Relaxed structures: In2PAs

Biaxial strain was applied to In2PAs in the (0001) plane. Positive strain is tensile. Indices refer to the conventional cell of the ordered crystal (R3m). On the cubic axes of the simpler crystal in which P and As aren't told apart, (0001) is of the type {111}. The atoms and the rest of the lattice relaxed, so that the only stress is the imposed one.

In2PAs (R3m), -1.5% biaxial strain in the (0001) plane, relaxed in PBE (GPAW):
{"group": "R3m", "cell": {"a": 4.219, "c": 21.184}, "sites": [["As", "3a", 0, 0, 0.0011], ["In", "3a", 0, 0, 0.1268], ["In", "3a", 0, 0, 0.6218], ["P", "3a", 0, 0, 0.5003]]}

In2PAs (R3m), +1.5% biaxial strain in the (0001) plane, relaxed in PBE (GPAW):
{"group": "R3m", "cell": {"a": 4.348, "c": 20.825}, "sites": [["As", "3a", 0, 0, 0.9997], ["In", "3a", 0, 0, 0.1279], ["In", "3a", 0, 0, 0.6232], ["P", "3a", 0, 0, 0.4992]]}

In2PAs (R3m), +3% biaxial strain in the (0001) plane, relaxed in PBE (GPAW):
{"group": "R3m", "cell": {"a": 4.412, "c": 20.664}, "sites": [["As", "3a", 0, 0, 0.999], ["In", "3a", 0, 0, 0.1284], ["In", "3a", 0, 0, 0.6238], ["P", "3a", 0, 0, 0.4987]]}

In2PAs (R3m), +3% biaxial strain in the (0001) plane, other dimensions held, relaxed in PBE (GPAW):
{"group": "R3m", "cell": {"a": 4.412, "c": 21.004}, "sites": [["As", "3a", 0, 0, 0.9995], ["In", "3a", 0, 0, 0.1279], ["In", "3a", 0, 0, 0.6233], ["P", "3a", 0, 0, 0.4992]]}
